Computed properties of Li6ZnCl8 (Fm-3m)

This crystal was built from Na6CdCl8 (Fm-3m) by replacing Na by Li, then replacing Cd by Zn.

How was it computed?
The geometry is from PBE (VASP, 520 eV cutoff) under symmetry constraints. Values from the machine-learned potential MACE-MPA-0 follow a separate relaxation.

Computing times, on virtual CPUs of a shared server
Method | k-points | One run
PBE (VASP) | 5×5×5 | 4 min on 1 CPU
MACE-MPA-0 | n/a | under 1 s on 1 CPU
One run is the wall time to compute the 15-atom cell from scratch, at fixed geometry with those k-points, plus any analysis of its bands, orbitals and charges, which differs between methods.

Where are the atoms?
{"space_group": "Fm-3m (No. 225)", "abc_angstrom": [10.321, 10.321, 10.321], "angles": [90, 90, 90], "sites": [["Li", "24d", 0, 0.25, 0.25], ["Cl", "24e", 0, 0, 0.2405], ["Cl", "8c", 0.25, 0.25, 0.25], ["Zn", "4a", 0, 0, 0]]}

Li has 6 Cl at 2.58 Å; Zn has 6 Cl at 2.48 Å.

What does the calculation predict?
Property | PBE | MACE-MPA-0
Band gap (eV) | 4.41 | n/a
Formation energy (eV/atom) | −1.697 | −1.772
Volume per atom (Å³) | 18.32 | 18.51
Bulk modulus (GPa) | n/a | 32
Harmonic-mean electron mass (m_e) | 0.518 | n/a

In PBE the gap is direct; the valence edge is mainly Cl p; the conduction edge is mainly Zn s and Cl p.

What is known of its stability?
At 0 K, MACE-MPA-0 finds no imaginary vibration at the zone centre.